Relaxed structures: TiSi2

The crystal structure of TiSi2 was changed from Fddd to Cmcm, AlB2 type, MoSi2 type or fluorite. The composition was held, and the atoms and the lattice relaxed within each structure's symmetry.

TiSi2 (Cmcm), relaxed in PBEsol (VASP):
{"group": "Cmcm", "cell": {"a": 3.518, "b": 13.347, "c": 3.556}, "sites": [["Si", "4c", 0, 0.2497, 0.25], ["Si", "4c", 0, 0.44, 0.75], ["Ti", "4c", 0, 0.1025, 0.75]]}

TiSi2 (Fm-3m), unstable to distortion according to a learned potential, relaxed in PBEsol (VASP):
{"group": "Fm-3m", "cell": {"a": 5.882}, "sites": [["Si", "8c", 0.25, 0.25, 0.25], ["Ti", "4a", 0, 0, 0]]}
